Relaxed structures: Ge2Bi2Se5

Biaxial strain was applied to a sheet of Ge2Bi2Se5 in its plane. Positive strain is tensile. Only the atoms relaxed in the strained cells.

A sheet of Ge2Bi2Se5, relaxed in HSE06 (VASP):
9
Lattice="4.066 0 0 -2.033 3.5212 0 0 0 26.5731" pbc="T T F"
Se 0 2.347 6.553
Bi 0 0 8.125
Se 2.033 1.174 10.119
Ge 0 2.347 11.687
Se 0 0 13.287
Ge 2.033 1.174 14.886
Se 0 2.347 16.455
Bi 0 0 18.448
Se 2.033 1.174 20.02

A sheet of Ge2Bi2Se5, relaxed in PBEsol (GPAW):
9
Lattice="4.0275 0 0 -2.0137 3.4879 0 0 0 26.5731" pbc="T T F"
Se 0 2.325 6.568
Bi 0 0 8.172
Se 2.014 1.163 10.161
Ge 0 2.325 11.707
Se 0 0 13.287
Ge 2.014 1.163 14.866
Se 0 2.325 16.412
Bi 0 0 18.401
Se 2.014 1.163 20.006

A sheet of Ge2Bi2Se5, relaxed in LDA (VASP):
9
Lattice="4.0071 0 0 -2.0035 3.4702 0 0 0 26.5731" pbc="T T F"
Se 0 2.313 6.597
Bi 0 0 8.2
Se 2.004 1.157 10.176
Ge 0 2.313 11.716
Se 0 0 13.287
Ge 2.004 1.157 14.857
Se 0 2.313 16.397
Bi 0 0 18.373
Se 2.004 1.157 19.976

A sheet of Ge2Bi2Se5, relaxed in TPSS (VASP):
9
Lattice="4.09 0 0 -2.045 3.542 0 0 0 26.5731" pbc="T T F"
Se 0 2.361 6.494
Bi 0 0 8.095
Se 2.045 1.181 10.1
Ge 0 2.361 11.678
Se 0 0 13.287
Ge 2.045 1.181 14.895
Se 0 2.361 16.473
Bi 0 0 18.478
Se 2.045 1.181 20.079

A sheet of Ge2Bi2Se5, -0.5% biaxial strain in its plane, relaxed in HSE06 (VASP):
9
Lattice="4.0468 0 0 -2.0234 3.5047 0 0 0 26.5731" pbc="T T F"
Se 0 2.336 6.518
Bi 0 0 8.1
Se 2.023 1.168 10.104
Ge 0 2.336 11.679
Se 0 0 13.287
Ge 2.023 1.168 14.894
Se 0 2.336 16.469
Bi 0 0 18.473
Se 2.023 1.168 20.055

A sheet of Ge2Bi2Se5, -0.5% biaxial strain in its plane, relaxed in PBEsol (GPAW):
9
Lattice="4.0073 0 0 -2.0036 3.4704 0 0 0 26.5731" pbc="T T F"
Se 0 2.314 6.535
Bi 0 0 8.15
Se 2.004 1.157 10.148
Ge 0 2.314 11.701
Se 0 0 13.287
Ge 2.004 1.157 14.872
Se 0 2.314 16.425
Bi 0 0 18.424
Se 2.004 1.157 20.038

A sheet of Ge2Bi2Se5, -0.5% biaxial strain in its plane, relaxed in r2SCAN (VASP):
9
Lattice="4.0545 0 0 -2.0273 3.5113 0 0 0 26.5731" pbc="T T F"
Se 0 2.341 6.498
Bi 0 0 8.095
Se 2.027 1.17 10.111
Ge 0 2.341 11.683
Se 0 0 13.287
Ge 2.027 1.17 14.89
Se 0 2.341 16.462
Bi 0 0 18.478
Se 2.027 1.17 20.075

A sheet of Ge2Bi2Se5, -0.5% biaxial strain in its plane, relaxed in LDA (VASP):
9
Lattice="3.9872 0 0 -1.9936 3.453 0 0 0 26.5731" pbc="T T F"
Se 0 2.302 6.565
Bi 0 0 8.179
Se 1.994 1.151 10.164
Ge 0 2.302 11.709
Se 0 0 13.287
Ge 1.994 1.151 14.864
Se 0 2.302 16.409
Bi 0 0 18.394
Se 1.994 1.151 20.008

A sheet of Ge2Bi2Se5, -0.5% biaxial strain in its plane, relaxed in TPSS (VASP):
9
Lattice="4.0699 0 0 -2.0349 3.5246 0 0 0 26.5731" pbc="T T F"
Se 0 2.35 6.464
Bi 0 0 8.076
Se 2.035 1.175 10.09
Ge 0 2.35 11.673
Se 0 0 13.287
Ge 2.035 1.175 14.9
Se 0 2.35 16.483
Bi 0 0 18.498
Se 2.035 1.175 20.109

A sheet of Ge2Bi2Se5, +0.5% biaxial strain in its plane, relaxed in HSE06 (VASP):
9
Lattice="4.0875 0 0 -2.0438 3.5399 0 0 0 26.5731" pbc="T T F"
Se 0 2.36 6.588
Bi 0 0 8.149
Se 2.044 1.18 10.133
Ge 0 2.36 11.695
Se 0 0 13.287
Ge 2.044 1.18 14.878
Se 0 2.36 16.44
Bi 0 0 18.424
Se 2.044 1.18 19.985

A sheet of Ge2Bi2Se5, +0.5% biaxial strain in its plane, relaxed in PBEsol (GPAW):
9
Lattice="4.0475 0 0 -2.0238 3.5053 0 0 0 26.5731" pbc="T T F"
Se 0 2.337 6.599
Bi 0 0 8.194
Se 2.024 1.168 10.173
Ge 0 2.337 11.714
Se 0 0 13.287
Ge 2.024 1.168 14.859
Se 0 2.337 16.4
Bi 0 0 18.38
Se 2.024 1.168 19.974

A sheet of Ge2Bi2Se5, +0.5% biaxial strain in its plane, relaxed in r2SCAN (VASP):
9
Lattice="4.0953 0 0 -2.0476 3.5466 0 0 0 26.5731" pbc="T T F"
Se 0 2.364 6.556
Bi 0 0 8.133
Se 2.048 1.182 10.131
Ge 0 2.364 11.694
Se 0 0 13.287
Ge 2.048 1.182 14.879
Se 0 2.364 16.442
Bi 0 0 18.44
Se 2.048 1.182 20.017

A sheet of Ge2Bi2Se5, +0.5% biaxial strain in its plane, relaxed in LDA (VASP):
9
Lattice="4.0273 0 0 -2.0136 3.4877 0 0 0 26.5731" pbc="T T F"
Se 0 2.325 6.63
Bi 0 0 8.223
Se 2.014 1.163 10.189
Ge 0 2.325 11.723
Se 0 0 13.287
Ge 2.014 1.163 14.851
Se 0 2.325 16.384
Bi 0 0 18.35
Se 2.014 1.163 19.943

A sheet of Ge2Bi2Se5, +0.5% biaxial strain in its plane, relaxed in TPSS (VASP):
9
Lattice="4.1108 0 0 -2.0554 3.56 0 0 0 26.5731" pbc="T T F"
Se 0 2.373 6.53
Bi 0 0 8.12
Se 2.055 1.187 10.115
Ge 0 2.373 11.686
Se 0 0 13.287
Ge 2.055 1.187 14.887
Se 0 2.373 16.458
Bi 0 0 18.453
Se 2.055 1.187 20.043

A sheet of Ge2Bi2Se5, +1% biaxial strain in its plane, relaxed in PBEsol (GPAW):
9
Lattice="4.0677 0 0 -2.0338 3.5227 0 0 0 26.5731" pbc="T T F"
Se 0 2.348 6.632
Bi 0 0 8.216
Se 2.034 1.174 10.186
Ge 0 2.348 11.721
Se 0 0 13.287
Ge 2.034 1.174 14.852
Se 0 2.348 16.387
Bi 0 0 18.358
Se 2.034 1.174 19.942

A sheet of Ge2Bi2Se5, +1% biaxial strain in its plane, relaxed in r2SCAN (VASP):
9
Lattice="4.1156 0 0 -2.0578 3.5642 0 0 0 26.5731" pbc="T T F"
Se 0 2.376 6.583
Bi 0 0 8.15
Se 2.058 1.188 10.141
Ge 0 2.376 11.699
Se 0 0 13.287
Ge 2.058 1.188 14.874
Se 0 2.376 16.432
Bi 0 0 18.423
Se 2.058 1.188 19.99

A sheet of Ge2Bi2Se5, +1% biaxial strain in its plane, relaxed in LDA (VASP):
9
Lattice="4.0473 0 0 -2.0237 3.5051 0 0 0 26.5731" pbc="T T F"
Se 0 2.337 6.663
Bi 0 0 8.246
Se 2.024 1.168 10.202
Ge 0 2.337 11.729
Se 0 0 13.287
Ge 2.024 1.168 14.844
Se 0 2.337 16.371
Bi 0 0 18.327
Se 2.024 1.168 19.91

A sheet of Ge2Bi2Se5, +1% biaxial strain in its plane, relaxed in TPSS (VASP):
9
Lattice="4.1312 0 0 -2.0656 3.5778 0 0 0 26.5731" pbc="T T F"
Se 0 2.385 6.567
Bi 0 0 8.147
Se 2.066 1.193 10.133
Ge 0 2.385 11.695
Se 0 0 13.287
Ge 2.066 1.193 14.878
Se 0 2.385 16.44
Bi 0 0 18.426
Se 2.066 1.193 20.006
